Relaxed structures: ZnSe

Films of ZnSe with (11-20) faces were cut to different thicknesses. Each has the bulk's composition, and bare surfaces. The in-plane lattice was held at the bulk's, and all atoms relaxed.

The (11-20) surface of ZnSe (P63mc), 6.1 Å film, relaxed in r2SCAN:
12
Lattice="6.5714 0 0 0 6.9275 0 0 0 17.0479" pbc="T T F"
Se 4.153 1.272 6.391
Se 0.867 5.656 6.391
Zn 6.408 0.791 6.94
Zn 3.122 6.136 6.94
Zn 3.429 2.245 8.524
Se 0.914 2.299 8.524
Se 4.199 4.629 8.524
Zn 0.143 4.682 8.524
Zn 6.408 0.791 10.108
Zn 3.122 6.136 10.108
Se 4.153 1.272 10.657
Se 0.867 5.656 10.657

The (11-20) surface of ZnSe (P63mc), 8.1 Å film, relaxed in r2SCAN:
16
Lattice="6.5714 0 0 0 6.9275 0 0 0 19.0718" pbc="T T F"
Se 4.142 1.237 6.381
Se 0.856 5.691 6.381
Zn 6.373 0.783 7.04
Zn 3.087 6.145 7.04
Zn 3.378 2.28 8.427
Zn 0.092 4.647 8.427
Se 0.893 2.305 8.565
Se 4.178 4.623 8.565
Se 4.178 1.159 10.507
Se 0.893 5.768 10.507
Zn 0.092 1.184 10.645
Zn 3.378 5.744 10.645
Zn 3.087 2.681 12.031
Zn 6.373 4.247 12.031
Se 0.856 2.227 12.691
Se 4.142 4.7 12.691
